Computed properties of ZrCoCu2 (I4/mmm)

The starting structure is a calculated one from the Alexandria database (agm003175938).

Method
We optimised the atoms and lattice with plane-wave PBEsol in our DFT code, keeping the symmetry. We then ran the hybrid HSE06 (our DFT code) on the result. For comparison we relaxed it with the machine-learned potential PET-OMat-S and r2SCAN (our DFT code).

Computing times, on virtual CPUs of a shared AMD EPYC server
Method | k-points | One run
PBEsol (our DFT code) | 10×10×10 | 23 s on 1 CPU
r2SCAN (our DFT code) | 10×10×10 | 19 s on 1 CPU
MS0 (VASP) | 10×10×10 | not given
HSE06 (our DFT code) | 10×10×10 | 69 s on 6 CPUs
PET-OMat-S | n/a | under 1 s on 1 CPU
One run is the wall time to compute the 4-atom cell from scratch, at fixed geometry with those k-points, plus any analysis of its bands, orbitals and charges, which differs between methods.

The properties listed below are for a state with no moment on Co. The Fermi velocity is from interpolated bands, which at times puts it 10 to 20% too low. HSE06 tends to make a metal's bands too wide and its moments too large, so a GGA is often nearer to measurement. The density of states is a broadened average over interpolated bands, and can be 20% or more from the value at the Fermi level itself.

Structure
The crystal is tetragonal (I4/mmm). Its primitive cell in extended XYZ format, in Å:
4
Lattice="0 3.5808 0 -3.5808 0 0 1.7904 -1.7904 4.1207" pbc="T T T"
Co -1.79 1.79 0
Cu 0 1.79 2.06
Cu -1.79 0 2.06
Zr 0 0 0

Properties
Formation energy (eV/atom): PBEsol gives −0.181, PET-OMat-S gives −0.179, r2SCAN gives −0.091
Volume per atom (Å³): PBEsol gives 13.21, PET-OMat-S gives 13.76, r2SCAN gives 13.44
Bulk modulus (GPa): PBEsol gives 168, PET-OMat-S gives 147, r2SCAN gives 163
Density of states at E_F (states/eV per atom): PBEsol gives 0.35, HSE06 gives 0.27, r2SCAN gives 0.35
Shear modulus (GPa): PBEsol gives 51, PET-OMat-S gives 49, r2SCAN gives 47
Debye temperature from elasticity (K): PBEsol gives 344, PET-OMat-S gives 337, r2SCAN gives 330
Highest phonon at Γ (cm⁻¹): PBEsol gives 249, PET-OMat-S gives 240, r2SCAN gives 246
Mean Fermi velocity (10⁵ m/s): PBEsol gives 4.5, HSE06 gives 5.9, r2SCAN gives 4.6

It has no band gap in PBEsol. It has none in HSE06 either. The force field EAM disagrees on the shear modulus, giving 25 GPa.

Stability
At 0 K, PBEsol finds no imaginary vibration at the zone centre.